Co3Ge2S2 (R-3m)

This crystal was modelled from Co3Ge2Se2 (R-3m; itself made from Co3Sn2S2 by substitution) by replacing Se by S.

We optimised the atoms and lattice with plane-wave PBEsol in Quantum ESPRESSO, keeping the symmetry. We then ran r2SCAN (VASP) on the result. For comparison we relaxed it with the machine-learned potential PET-OMat-S.

Computing times, on virtual CPUs of a shared server
Method | k-points | One run
PBEsol (Quantum ESPRESSO) | 10×10×10 | 2.8 min on 8 CPUs
r2SCAN (VASP) | 10×10×10 | not given
PET-OMat-S | n/a | under 1 s on 1 CPU
One run is the wall time to compute the 7-atom cell from scratch, at fixed geometry with those k-points, plus any analysis of its bands, orbitals and charges, which differs between methods.

The density of states is a broadened average over interpolated bands, and can be 20% or more from the value at the Fermi level itself. The formation energy's elemental references include the S8 molecule. The spins were started parallel, and another order may lie lower.

The crystal is trigonal (R-3m). Its primitive cell in JSON:
{"lattice_angstrom": [[4.0949, 1.4719, 2.5494], [4.0949, -2.9438, 0.0], [4.0949, 1.4719, -2.5494]], "species": ["Co", "Co", "Co", "Ge", "Ge", "S", "S"], "fractional": [[0.5, 0.0, 0.0], [0.0, 0.5, 0.0], [0.0, 0.0, 0.5], [0.5, 0.5, 0.5], [0.0, 0.0, 0.0], [0.7094, 0.7094, 0.7094], [0.2906, 0.2906, 0.2906]]}

At 0 K, PET-OMat-S finds it unstable, with imaginary vibration at the zone centre (down to 48i cm⁻¹).

Property | PBEsol | PET-OMat-S | r2SCAN
Formation energy (eV/atom) | −0.358 | −0.286 | n/a
Spin moment per atom (μB) | 0.06 | n/a | 0.14
Volume per atom (Å³) | 13.17 | 13.95 | n/a
Bulk modulus (GPa) | n/a | 108 | n/a
Density of states within 0.4 eV of E_F (states/eV per atom) | 0.56 | n/a | 0.41

It has no band gap in PBEsol, and the states at the Fermi level are mainly Co d.